Relaxed structures: Li2TaNbO6

In Li2TaNbO6, every Li atom was replaced by H, Na, K or Ag. Each began in the structure of Li2TaNbO6, and the atoms and the lattice relaxed within its symmetry.

K2TaNbO6 (P-31c), relaxed in PBE (VASP):
{"group": "P-31c", "cell": {"a": 5.48, "c": 12.175}, "sites": [["K", "4f", "1/3", "2/3", 0.0471], ["Nb", "2d", "1/3", "2/3", 0.75], ["O", "12i", 0.0921, 0.3345, 0.6541], ["Ta", "2a", 0, 0, 0.25]]}
